Monoclinic In2ZnZrN4 from first principles

This crystal was modelled from Sc2ZnSnN4 (Pm; itself made from GaAlN2 by substitution) by replacing Sc by In, then replacing Sn by Zr.

How was it computed?
We optimised the atoms and lattice with plane-wave r2SCAN in our DFT code, keeping the symmetry. We then ran the hybrid HSE06 (VASP) on the result. For comparison we relaxed it with PBEsol (our DFT code).

Computing times, on virtual CPUs of a shared AMD EPYC server
Method | k-points | One run
r2SCAN (our DFT code) | 5×8×4 | 59 s on 1 CPU
PBEsol (our DFT code) | 5×8×4 | 40 s on 1 CPU
revTPSS (VASP) | 5×8×4 | not given
SCAN+rVV10 (VASP) | 5×8×4 | not given
HSE06 (VASP) | 3×5×3 | not given
HISS (our DFT code) | 3×5×3 | 58 s on 1 CPU
RPA@r2SCAN (VASP) | n/a | not given
One run is the wall time to compute the 8-atom cell from scratch, at fixed geometry with those k-points, plus any analysis of its bands, orbitals and charges, which differs between methods. Semilocal runs correct the energies, forces and stresses of HSE06 (VASP) and HISS (our DFT code) for a coarse k-mesh, and a single run's time leaves them out. The RPA's time for a cell covers about twenty starts of its program, on the primitive cell and several k-meshes, which count as one run.

The HSE06 k-mesh is coarse, which can put its gap about 0.1 eV off.

What does the calculation predict?
Band gap (eV): r2SCAN gives 1.00, HSE06 gives 1.71, PBEsol gives 0.66
Formation energy (eV/atom): r2SCAN gives −0.534, PBEsol gives −0.418
Volume per atom (Å³): r2SCAN gives 14.68, PBEsol gives 14.50
Bulk modulus (GPa): PBEsol gives 139
Harmonic-mean electron mass (m_e): r2SCAN gives 0.203, HSE06 gives 0.227, PBEsol gives 0.178
Harmonic-mean hole mass (m_e): r2SCAN gives 0.44, HSE06 gives 0.50, PBEsol gives 0.37

In r2SCAN the gap is direct; the valence edge is mainly N p; the conduction edge is mainly N s and In s. The hybrid HISS in our DFT code disagrees on the band gap, giving 2.43 eV.

What is known of its stability?
At 0 K, r2SCAN finds no imaginary vibration at the zone centre. The RPA's numerical error is about 5 meV per atom in a crystal with a clear gap and 15 in one without, or at times three times that, so it doesn't resolve smaller differences. In RPA@r2SCAN (VASP), at the r2SCAN geometry, this crystal's formation energy from the elements is −0.446 eV/atom.

Where are the atoms?
The crystal is monoclinic (Pm). Its primitive cell in fractional coordinates:
a, b, c = 5.584, 3.525, 5.966 Å; α, β, γ = 90°, 90.54°, 90°
N 0.1062 0 0.3317
N 0.6279 0 0.0017
N 0.1117 0.5 0.8384
N 0.6332 0.5 0.4976
In 0.4943 0 0.3451
In 0.5015 0.5 0.8262
Zn 0.9959 0.5 0.4902
Zr 0.0021 0 0.0022